Relaxed structures: GeSe

In GeSe, one Se atom in 16 was replaced by C or O. All runs used one cell of 32 atoms, in which the atoms and the lattice relaxed.

C substituting for Se in GeSe (Pnma), 1 in 16, relaxed in r2SCAN+rVV10 (our DFT code):
32
Lattice="-0.0347 0 -9.2635 -0.0174 -7.4785 -4.6317 -10.8887 0 -0.0451" pbc="T T T"
Ge -4.257 -6.544 -12.132
Se -9.331 -4.651 -11.697
Se -1.735 -6.544 -11.557
Ge -6.892 -4.933 -10.921
C -7.415 -6.544 -9.846
Ge -1.413 -4.692 -9.839
Ge -1.44 -0.938 -9.821
Se -7.1 -2.868 -9.317
Se -3.902 -4.682 -9.204
Se -3.926 -0.942 -9.218
Ge -9.561 -2.774 -8.808
Ge -8.713 -6.544 -8.567
Ge -4.129 -6.544 -7.493
Ge -4.171 -2.804 -7.494
Se -9.231 -4.698 -7.118
Se -9.313 -0.958 -7.065
Se -1.651 -6.544 -6.894
Se -1.666 -2.798 -6.902
Ge -6.688 -4.614 -6.331
Ge -6.875 -0.676 -6.29
Ge -1.423 -4.671 -5.19
Ge -1.396 -0.917 -5.207
Se -7.108 -6.544 -4.693
Se -7.082 -2.741 -4.685
Se -3.908 -4.667 -4.587
Se -3.885 -0.927 -4.572
Ge -9.544 -2.835 -4.177
Ge -9.616 -6.544 -4.099
Ge -4.154 -2.805 -2.862
Se -9.213 -0.911 -2.486
Se -1.648 -2.811 -2.271
Ge -6.67 -0.995 -1.7

C substituting for Se in GeSe (Pnma), 1 in 16, relaxed in rVV10 (our DFT code):
32
Lattice="-0.0559 0 -9.2215 -0.028 -7.7431 -4.6107 -11.1402 0 -0.0689" pbc="T T T"
Ge -9.912 -6.775 -13.28
Ge -4.337 -6.775 -12.103
Se -1.754 -6.775 -11.565
Se -9.607 -4.814 -11.579
Ge -7.086 -5.125 -10.855
C -7.605 -6.775 -9.766
Ge -1.478 -4.845 -9.815
Se -4.052 -4.844 -9.252
Se -4.038 -0.967 -9.253
Se -7.258 -2.971 -9.207
Ge -9.792 -2.874 -8.751
Ge -8.975 -6.775 -8.516
Ge -4.238 -6.775 -7.505
Ge -4.272 -2.9 -7.499
Se -1.673 -6.775 -6.988
Se -9.487 -4.869 -7.026
Se -1.691 -2.896 -6.964
Se -9.579 -0.994 -6.968
Ge -6.865 -4.772 -6.273
Ge -7.058 -0.682 -6.244
Ge -1.452 -4.842 -5.235
Ge -1.45 -0.963 -5.204
Se -7.27 -6.775 -4.604
Se -4.011 -4.84 -4.642
Se -7.23 -2.836 -4.597
Se -4.024 -0.964 -4.641
Ge -9.764 -2.933 -4.14
Ge -4.244 -2.907 -2.888
Se -1.663 -2.911 -2.354
Se -9.459 -0.938 -2.416
Ge -6.837 -1.036 -1.662
Ge -1.424 -0.965 -0.624

C substituting for Se in GeSe (Pnma), 1 in 16, relaxed in LDA (CP2K):
32
Lattice="-0.0408 0 -8.7267 -0.0204 -7.4986 -4.3633 -10.5657 0 -0.0509" pbc="T T T"
Ge -4.193 -6.561 -11.4
Se -9.108 -4.653 -10.954
Se -1.646 -6.561 -10.936
Ge -6.641 -4.955 -10.32
C -7.156 -6.561 -9.287
Ge -1.336 -0.936 -9.266
Ge -1.33 -4.689 -9.236
Se -3.849 -4.692 -8.749
Se -6.862 -2.898 -8.71
Se -3.849 -0.935 -8.75
Ge -9.345 -2.794 -8.317
Ge -8.5 -6.561 -8.084
Ge -4.056 -6.561 -7.046
Ge -4.117 -2.804 -7.043
Se -1.551 -6.561 -6.605
Se -8.993 -4.715 -6.643
Se -1.581 -2.8 -6.587
Se -9.088 -0.971 -6.59
Ge -6.415 -4.617 -5.951
Ge -6.621 -0.669 -5.957
Ge -1.316 -4.688 -4.903
Ge -1.31 -0.935 -4.872
Se -3.828 -4.689 -4.386
Se -3.829 -0.932 -4.386
Se -6.89 -6.561 -4.335
Se -6.841 -2.726 -4.347
Ge -9.325 -2.83 -3.953
Ge -9.43 -6.561 -3.869
Ge -4.096 -2.82 -2.679
Se -8.973 -0.909 -2.28
Se -1.56 -2.824 -2.224
Ge -6.394 -1.007 -1.588

O substituting for Se in GeSe (Pnma), 1 in 16, relaxed in r2SCAN+rVV10 (our DFT code):
32
Lattice="-0.0467 0 -9.1298 -0.0234 -7.4947 -4.5649 -10.9684 0 -0.0593" pbc="T T T"
Ge -4.188 -6.558 -11.95
Se -9.433 -4.676 -11.494
Se -1.693 -6.558 -11.368
Ge -7.011 -5.007 -10.711
Ge -1.435 -4.687 -9.661
Ge -1.402 -0.94 -9.671
O -7.601 -6.558 -9.587
Se -7.13 -2.852 -9.206
Se -3.933 -4.697 -9.057
Se -3.898 -0.937 -9.094
Ge -9.439 -6.558 -8.861
Ge -9.594 -2.814 -8.66
Ge -4.163 -2.803 -7.37
Ge -4.11 -6.558 -7.324
Se -9.26 -4.733 -7.044
Se -9.41 -0.945 -6.929
Se -1.613 -6.558 -6.813
Se -1.666 -2.808 -6.808
Ge -6.807 -4.659 -6.34
Ge -6.987 -0.614 -6.146
Ge -1.378 -4.681 -5.106
Ge -1.411 -0.934 -5.096
Se -7.145 -6.558 -4.64
Se -7.106 -2.769 -4.641
Se -3.875 -4.684 -4.529
Se -3.909 -0.924 -4.492
Ge -9.646 -6.558 -4.069
Ge -9.571 -2.807 -4.095
Ge -4.139 -2.818 -2.805
Se -9.237 -0.888 -2.479
Se -1.643 -2.813 -2.243
Ge -6.784 -0.962 -1.776

O substituting for Se in GeSe (Pnma), 1 in 16, relaxed in rVV10 (our DFT code):
32
Lattice="-0.061 0 -9.0686 -0.0305 -7.7837 -4.5343 -11.2083 0 -0.0749" pbc="T T T"
Ge -4.291 -6.811 -11.89
Se -1.727 -6.811 -11.369
Se -9.69 -4.852 -11.365
Ge -7.184 -5.199 -10.635
Ge -1.497 -4.866 -9.626
Ge -1.453 -0.975 -9.64
O -7.748 -6.811 -9.497
Se -4.072 -4.876 -9.081
Se -7.261 -2.963 -9.077
Se -4.022 -0.973 -9.097
Ge -9.64 -6.811 -8.778
Ge -9.798 -2.931 -8.591
Ge -4.214 -6.811 -7.314
Ge -4.253 -2.918 -7.343
Se -1.647 -6.811 -6.852
Se -9.501 -4.911 -6.923
Se -1.68 -2.919 -6.843
Se -9.66 -0.985 -6.83
Ge -6.973 -4.828 -6.269
Ge -7.154 -0.638 -6.1
Ge -1.422 -4.863 -5.106
Ge -1.467 -0.971 -5.092
Se -3.991 -4.865 -4.563
Se -7.277 -6.811 -4.536
Se -7.231 -2.874 -4.543
Se -4.042 -0.962 -4.547
Ge -9.768 -2.907 -4.057
Ge -9.852 -6.811 -4.04
Ge -4.222 -2.919 -2.809
Se -9.47 -0.926 -2.389
Se -1.65 -2.918 -2.309
Ge -6.942 -1.01 -1.735

O substituting for Se in GeSe (Pnma), 1 in 16, relaxed in LDA (CP2K):
32
Lattice="-0.0535 0 -8.5747 -0.0267 -7.5398 -4.2873 -10.6234 0 -0.0656" pbc="T T T"
Ge -4.143 -6.597 -11.182
Se -1.627 -6.597 -10.746
Se -9.214 -4.689 -10.741
Ge -6.739 -5.019 -10.123
Ge -1.313 -0.943 -9.052
O -7.285 -6.597 -9.042
Ge -1.342 -4.716 -9.049
Se -3.866 -4.728 -8.573
Se -6.873 -2.868 -8.582
Se -3.838 -0.941 -8.59
Ge -9.151 -6.597 -8.376
Ge -9.351 -2.846 -8.18
Ge -4.088 -2.833 -6.882
Ge -4.028 -6.597 -6.844
Se -9.01 -4.769 -6.567
Se -1.52 -6.597 -6.463
Se -1.572 -2.831 -6.46
Se -9.188 -0.966 -6.454
Ge -6.534 -4.678 -5.954
Ge -6.712 -0.636 -5.835
Ge -1.287 -4.712 -4.765
Ge -1.315 -0.939 -4.762
Se -6.911 -6.597 -4.281
Se -3.811 -4.713 -4.302
Se -6.846 -2.787 -4.294
Se -3.84 -0.927 -4.286
Ge -9.434 -6.597 -3.853
Ge -9.324 -2.809 -3.893
Ge -4.061 -2.822 -2.594
Se -8.983 -0.886 -2.28
Se -1.545 -2.824 -2.172
Ge -6.508 -0.977 -1.667
